Relaxed structures: La4HfZr2O12

A uniaxial stress strained La4HfZr2O12 along [11-20]. Positive strain is tensile. Indices refer to the conventional cell of the ordered crystal (R-3). The atoms and the rest of the lattice relaxed, so that the only stress is the imposed one.

La4HfZr2O12 (R-3), relaxed in PBEsol (VASP):
{"group": "R-3", "cell": {"a": 5.792, "c": 26.353}, "sites": [["Hf", "3a", 0, 0, 0], ["La", "6c", 0, 0, 0.1386], ["La", "6c", 0, 0, 0.2824], ["O", "18f", 0.0016, 0.5844, 0.2912], ["O", "18f", 0.0218, 0.4187, 0.8766], ["Zr", "6c", 0, 0, 0.4246]]}

La4HfZr2O12 (R-3), -1% uniaxial strain along [11-20], relaxed in PBEsol (VASP):
{"group": "P-1", "cell": {"a": 5.734, "b": 5.793, "c": 9.42, "alpha": 72.14, "beta": 72.33, "gamma": 60.34}, "sites": [["Hf", "1a", 0, 0, 0], ["La", "2i", 0.1393, 0.139, 0.584], ["La", "2i", 0.2847, 0.2807, 0.1526], ["O", "2i", 0.0998, 0.5427, 0.6296], ["O", "2i", 0.1253, 0.7117, 0.8716], ["O", "2i", 0.276, 0.8964, 0.3702], ["O", "2i", 0.2926, 0.1285, 0.8744], ["O", "2i", 0.2953, 0.7051, 0.1248], ["O", "2i", 0.4574, 0.273, 0.3703], ["Zr", "2i", 0.4242, 0.4255, 0.7264]]}

La4HfZr2O12 (R-3), +1% uniaxial strain along [11-20], relaxed in PBEsol (VASP):
{"group": "P-1", "cell": {"a": 5.791, "b": 5.791, "c": 9.375, "alpha": 72.02, "beta": 72.08, "gamma": 60.67}, "sites": [["Hf", "1a", 0, 0, 0], ["La", "2i", 0.1395, 0.1379, 0.5844], ["La", "2i", 0.2831, 0.2801, 0.1527], ["O", "2i", 0.1026, 0.5414, 0.6296], ["O", "2i", 0.126, 0.7105, 0.8717], ["O", "2i", 0.2748, 0.8966, 0.37], ["O", "2i", 0.2911, 0.7059, 0.1266], ["O", "2i", 0.2945, 0.127, 0.8755], ["O", "2i", 0.4583, 0.2711, 0.3702], ["Zr", "2i", 0.425, 0.4251, 0.7261]]}

La4HfZr2O12 (R-3), +2% uniaxial strain along [11-20], relaxed in PBEsol (VASP):
{"group": "P-1", "cell": {"a": 5.791, "b": 5.792, "c": 9.351, "alpha": 72.0, "beta": 72.12, "gamma": 61.33}, "sites": [["Hf", "1a", 0, 0, 0], ["La", "2i", 0.1404, 0.1373, 0.5845], ["La", "2i", 0.2841, 0.2778, 0.1528], ["O", "2i", 0.1037, 0.5405, 0.6294], ["O", "2i", 0.1254, 0.7144, 0.8696], ["O", "2i", 0.2763, 0.8946, 0.3697], ["O", "2i", 0.2903, 0.7048, 0.1263], ["O", "2i", 0.2952, 0.1283, 0.8771], ["O", "2i", 0.4585, 0.269, 0.3701], ["Zr", "2i", 0.4253, 0.4256, 0.726]]}

La4HfZr2O12 (R-3), +2% uniaxial strain along [11-20], other dimensions held, relaxed in PBEsol (VASP):
{"group": "P-1", "cell": {"a": 5.821, "b": 5.821, "c": 9.399, "alpha": 72.15, "beta": 72.15, "gamma": 60.99}, "sites": [["Hf", "1a", 0, 0, 0], ["La", "2i", 0.1404, 0.138, 0.5834], ["La", "2i", 0.2834, 0.2785, 0.1539], ["O", "2i", 0.1042, 0.539, 0.63], ["O", "2i", 0.124, 0.7131, 0.8706], ["O", "2i", 0.2753, 0.8947, 0.3694], ["O", "2i", 0.2909, 0.705, 0.1258], ["O", "2i", 0.2948, 0.1266, 0.8759], ["O", "2i", 0.4601, 0.2706, 0.3694], ["Zr", "2i", 0.4245, 0.4249, 0.7274]]}
